Relaxed structures: In2Te3

Sheets with different numbers of (001) layers were taken from layered In2Te3, stacked as in the bulk. Each sheet stands free in vacuum, and its atoms and in-plane lattice relaxed.

In2Te3 (P1), relaxed in rVV10 (our DFT code):
5
Lattice="0.0041 4.3586 0.0264 3.8706 -2.1749 0.1203 0.0378 -0.0618 -10.2165" pbc="T T T"
Te 3.708 -0.049 -8.066
In 1.564 2.17 -5.89
Te 0.152 -0.022 -4.517
Te 2.32 -0.021 -1.479
In 3.701 2.171 0.084

A sheet of In2Te3 (P1), 1 layer, relaxed in rVV10 (our DFT code):
5
Lattice="4.4042 0.0041 0 -2.1877 3.8064 0 0 0 20.2543" pbc="T T F"
Te 3.874 0.134 6.449
In -0.602 2.624 7.889
Te 2.329 0.396 10.128
In 0.56 0.52 12.349
Te 2.848 1.847 13.792

A sheet of In2Te3 (P1), 1 layer, relaxed in r2SCAN+D3(BJ) (VASP):
5
Lattice="4.3205 -0.0032 0 -2.1524 3.7435 0 0 0 20.2543" pbc="T T F"
Te 3.818 0.083 6.523
In -0.579 2.538 7.939
Te 2.282 0.382 10.126
In 0.533 0.554 12.301
Te 2.775 1.854 13.719

A sheet of In2Te3 (P1), 2 layers, relaxed in rVV10 (our DFT code):
10
Lattice="4.3519 -0.0053 0 -2.1699 3.8492 0 0 0 30.4586" pbc="T T F"
Te -0.021 0.184 6.405
In -0.023 2.686 7.833
Te 2.212 0.46 10.165
In 0.066 0.462 12.244
Te 2.259 1.87 13.742
Te 0.032 0.314 16.754
In 0.024 2.816 18.215
Te 2.277 0.843 20.392
In 0.141 0.97 22.505
Te 2.336 2.367 23.982

A sheet of In2Te3 (P1), 3 layers, relaxed in rVV10 (our DFT code):
15
Lattice="4.3552 -0.0048 0 -2.171 3.8552 0 0 0 40.6628" pbc="T T F"
Te -0.049 0.24 6.37
In -0.053 2.746 7.79
Te 2.217 0.449 10.157
In 0.085 0.431 12.229
Te 2.289 1.843 13.726
Te 0.073 0.285 16.725
In 0.076 2.791 18.18
Te 2.257 0.808 20.369
In 0.084 0.906 22.465
Te 2.265 2.314 23.963
Te 0.026 0.766 26.965
In 0.01 3.271 28.416
Te 2.34 1.261 30.612
In 0.238 1.376 32.722
Te 2.452 2.778 34.199
